Relaxed structures: HgZnTe2

In HgZnTe2, every Te atom was replaced by S or Se. Each began in the structure of HgZnTe2, and the atoms and the lattice relaxed within its symmetry.

HgZnTe2 (Pmc21), relaxed in r2SCAN (our DFT code):
{"group": "Pmc2_1", "cell": {"a": 4.457, "b": 7.755, "c": 7.368}, "sites": [["Hg", "2a", 0, 0.171, 0.9988], ["Te", "2a", 0, 0.1788, 0.6146], ["Te", "2b", 0.5, 0.3485, 0.1456], ["Zn", "2b", 0.5, 0.3376, 0.5063]]}

HgZnTe2 (Pmc21), relaxed in PBEsol (our DFT code):
{"group": "Pmc2_1", "cell": {"a": 4.423, "b": 7.681, "c": 7.3}, "sites": [["Hg", "2a", 0, 0.1705, 0.9994], ["Te", "2a", 0, 0.179, 0.615], ["Te", "2b", 0.5, 0.3479, 0.1448], ["Zn", "2b", 0.5, 0.3373, 0.5061]]}

HgZnTe2 (Pmc21), relaxed in LDA (VASP):
{"group": "Pmc2_1", "cell": {"a": 4.382, "b": 7.606, "c": 7.235}, "sites": [["Hg", "2a", 0, 0.1703, 0.9994], ["Te", "2a", 0, 0.1795, 0.6148], ["Te", "2b", 0.5, 0.3483, 0.1452], ["Zn", "2b", 0.5, 0.3373, 0.5059]]}

HgZnS2 (Pmc21), relaxed in LDA (CP2K):
{"group": "Pmc2_1", "cell": {"a": 3.89, "b": 6.839, "c": 6.464}, "sites": [["Hg", "2a", 0, 0.1718, 0.9987], ["S", "2a", 0, 0.1813, 0.61], ["S", "2b", 0.5, 0.3559, 0.1505], ["Zn", "2b", 0.5, 0.3376, 0.5062]]}

HgZnSe2 (Pmc21), relaxed in LDA (VASP):
{"group": "Pmc2_1", "cell": {"a": 4.08, "b": 7.154, "c": 6.779}, "sites": [["Hg", "2a", 0, 0.1718, 0.9979], ["Se", "2a", 0, 0.1805, 0.6111], ["Se", "2b", 0.5, 0.3532, 0.1495], ["Zn", "2b", 0.5, 0.3381, 0.5068]]}
